Relaxed structures: Ta2MoN3

One point defect at a time was put into Ta2MoN3: N vacancy (next to 6 Ta); Mo vacancy; Mo-on-Ta antisite. The perfect cell has 24 atoms. Its lattice was held, and the atoms relaxed.

Ta2MoN3 (P-6m2), relaxed in BEEF-vdW (VASP):
{"group": "P-6m2", "cell": {"a": 2.94, "c": 8.632}, "sites": [["Mo", "1b", 0, 0, 0.5], ["N", "1e", "2/3", "1/3", 0], ["N", "2i", "2/3", "1/3", 0.3343], ["Ta", "2g", 0, 0, 0.1689]]}

A neutral N vacancy (next to 6 Ta) in Ta2MoN3 (P-6m2), 24-atom cell, relaxed in r2SCAN (our DFT code):
{"group": "P-6m2", "cell": {"a": 5.846, "c": 8.564}, "sites": [["Mo", "1f", "2/3", "1/3", 0.5], ["Mo", "3k", 0.1645, 0.329, 0.5], ["N", "2g", 0, 0, 0.3319], ["N", "3j", 0.5001, 0.0003, 0], ["N", "6n", 0.0013, 0.5007, 0.3375], ["Ta", "2i", "2/3", "1/3", 0.1685], ["Ta", "6n", 0.1673, 0.3346, 0.1682]]}

A neutral N vacancy (next to 6 Ta) in Ta2MoN3 (P-6m2), 24-atom cell, relaxed in PBEsol (our DFT code):
{"group": "P-6m2", "cell": {"a": 5.816, "c": 8.523}, "sites": [["Mo", "1f", "2/3", "1/3", 0.5], ["Mo", "3k", 0.1656, 0.3311, 0.5], ["N", "2g", 0, 0, 0.3324], ["N", "3j", 0.5004, 0.0008, 0], ["N", "6n", 0.0011, 0.5006, 0.3377], ["Ta", "2i", "2/3", "1/3", 0.1686], ["Ta", "6n", 0.1672, 0.3345, 0.1684]]}

A neutral N vacancy (next to 6 Ta) in Ta2MoN3 (P-6m2), 24-atom cell, relaxed in BEEF-vdW (VASP):
{"group": "P-6m2", "cell": {"a": 5.88, "c": 8.632}, "sites": [["Mo", "1f", "2/3", "1/3", 0.5], ["Mo", "3k", 0.1648, 0.3296, 0.5], ["N", "2g", 0, 0, 0.3317], ["N", "3j", 0.5003, 0.0005, 0], ["N", "6n", 0.0012, 0.5006, 0.3371], ["Ta", "2i", "2/3", "1/3", 0.1686], ["Ta", "6n", 0.1671, 0.3341, 0.1681]]}

A neutral Mo vacancy in Ta2MoN3 (P-6m2), 24-atom cell, relaxed in r2SCAN (our DFT code):
{"group": "P-6m2", "cell": {"a": 5.846, "c": 8.564}, "sites": [["Mo", "3k", 0.1681, 0.3361, 0.5], ["N", "1a", 0, 0, 0], ["N", "2g", 0, 0, 0.3422], ["N", "3j", 0.5007, 0.0013, 0], ["N", "6n", 0.0095, 0.5048, 0.3323], ["Ta", "2i", "2/3", "1/3", 0.1807], ["Ta", "6n", 0.1686, 0.3372, 0.169]]}

A neutral Mo vacancy in Ta2MoN3 (P-6m2), 24-atom cell, relaxed in PBEsol (our DFT code):
{"group": "P-6m2", "cell": {"a": 5.816, "c": 8.523}, "sites": [["Mo", "3k", 0.1684, 0.3367, 0.5], ["N", "1a", 0, 0, 0], ["N", "2g", 0, 0, 0.3425], ["N", "3j", 0.5008, 0.0016, 0], ["N", "6n", 0.0092, 0.5046, 0.3331], ["Ta", "2i", "2/3", "1/3", 0.1803], ["Ta", "6n", 0.1686, 0.3371, 0.1691]]}

A neutral Mo vacancy in Ta2MoN3 (P-6m2), 24-atom cell, relaxed in BEEF-vdW (VASP):
{"group": "P-6m2", "cell": {"a": 5.88, "c": 8.632}, "sites": [["Mo", "3k", 0.1682, 0.3365, 0.5], ["N", "1a", 0, 0, 0], ["N", "2g", 0, 0, 0.3421], ["N", "3j", 0.5006, 0.0012, 0], ["N", "6n", 0.0085, 0.5043, 0.3321], ["Ta", "2i", "2/3", "1/3", 0.1806], ["Ta", "6n", 0.1687, 0.3375, 0.169]]}

A neutral Mo-on-Ta antisite in Ta2MoN3 (P-6m2), 24-atom cell, relaxed in r2SCAN (our DFT code):
{"group": "P3m1", "cell": {"a": 5.846, "c": 8.564}, "sites": [["Mo", "1c", "2/3", "1/3", 0.167], ["Mo", "1c", "2/3", "1/3", 0.4981], ["Mo", "3d", 0.1725, 0.3451, 0.4998], ["N", "1a", 0, 0, 0.0016], ["N", "1a", 0, 0, 0.3302], ["N", "1a", 0, 0, 0.6638], ["N", "3d", 0.0025, 0.5013, 0.0006], ["N", "3d", 0.5001, 0.0002, 0.3341], ["N", "3d", 0.5011, 0.0023, 0.6673], ["Ta", "1c", "2/3", "1/3", 0.8332], ["Ta", "3d", 0.1665, 0.333, 0.8311], ["Ta", "3d", 0.1672, 0.3345, 0.1692]]}

A neutral Mo-on-Ta antisite in Ta2MoN3 (P-6m2), 24-atom cell, relaxed in PBEsol (our DFT code):
{"group": "P3m1", "cell": {"a": 5.816, "c": 8.523}, "sites": [["Mo", "1c", "2/3", "1/3", 0.1675], ["Mo", "1c", "2/3", "1/3", 0.4981], ["Mo", "3d", 0.171, 0.342, 0.4997], ["N", "1a", 0, 0, 0.0014], ["N", "1a", 0, 0, 0.3319], ["N", "1a", 0, 0, 0.664], ["N", "3d", 0.0019, 0.5009, 0.0007], ["N", "3d", 0.5001, 0.0002, 0.3345], ["N", "3d", 0.5008, 0.0017, 0.6662], ["Ta", "1c", "2/3", "1/3", 0.8327], ["Ta", "3d", 0.1665, 0.3331, 0.8311], ["Ta", "3d", 0.1672, 0.3343, 0.1692]]}

A neutral Mo-on-Ta antisite in Ta2MoN3 (P-6m2), 24-atom cell, relaxed in BEEF-vdW (VASP):
{"group": "P3m1", "cell": {"a": 5.88, "c": 8.632}, "sites": [["Mo", "1c", "2/3", "1/3", 0.1669], ["Mo", "1c", "2/3", "1/3", 0.498], ["Mo", "3d", 0.1724, 0.3447, 0.4999], ["N", "1a", 0, 0, 0.0016], ["N", "1a", 0, 0, 0.3298], ["N", "1a", 0, 0, 0.6645], ["N", "3d", 0.0002, 0.5001, 0.3339], ["N", "3d", 0.0026, 0.5013, 0.0005], ["N", "3d", 0.501, 0.002, 0.6675], ["Ta", "1c", "2/3", "1/3", 0.8331], ["Ta", "3d", 0.1665, 0.333, 0.8311], ["Ta", "3d", 0.1672, 0.3345, 0.1692]]}
